Relaxed structures: NaTaO3

In NaTaO3, every Na atom was replaced by Li, K or Ag. Each began in the structure of NaTaO3, and the atoms and the lattice relaxed within its symmetry.

AgTaO3 (P4/mbm), unstable to distortion according to a learned potential, relaxed in PBE (VASP):
{"group": "P4/mbm", "cell": {"a": 5.593, "c": 3.997}, "sites": [["Ag", "2c", 0, 0.5, 0.5], ["O", "2b", 0, 0, 0.5], ["O", "4g", 0.2049, 0.2951, 0], ["Ta", "2a", 0, 0, 0]]}

AgTaO3 (P4/mbm), held on the lattice of NaTaO3, relaxed in PBE (VASP):
{"group": "P4/mbm", "cell": {"a": 5.548, "c": 3.987}, "sites": [["Ag", "2c", 0, 0.5, 0.5], ["O", "2b", 0, 0, 0.5], ["O", "4g", 0.2005, 0.2995, 0], ["Ta", "2a", 0, 0, 0]]}
